Relaxed structures: WSi2

Films of WSi2 with (110) faces were cut to different thicknesses. Each has the bulk's composition, and bare surfaces. The in-plane lattice was held at the bulk's, and all atoms relaxed.

The (110) surface of WSi2 (I4/mmm), 13.7 Å film, relaxed in PBE (VASP):
18
Lattice="4.5491 -0.001 0 -2.2558 3.9504 0 0 0 24.4191" pbc="T T F"
Si 3.455 0.634 6.456
Si -1.162 3.315 6.456
W 1.147 1.975 6.618
W 0 0 8.818
Si 2.274 1.32 8.759
Si 0.019 2.629 8.759
Si 3.415 0.657 11.064
W 1.147 1.975 11.077
Si -1.122 3.292 11.064
W 0 0 13.342
Si 2.28 1.316 13.355
Si 0.013 2.633 13.355
W 1.147 1.975 15.601
Si 3.422 0.654 15.66
Si -1.129 3.296 15.66
W 0 0 17.801
Si 2.241 1.339 17.963
Si 0.053 2.61 17.963
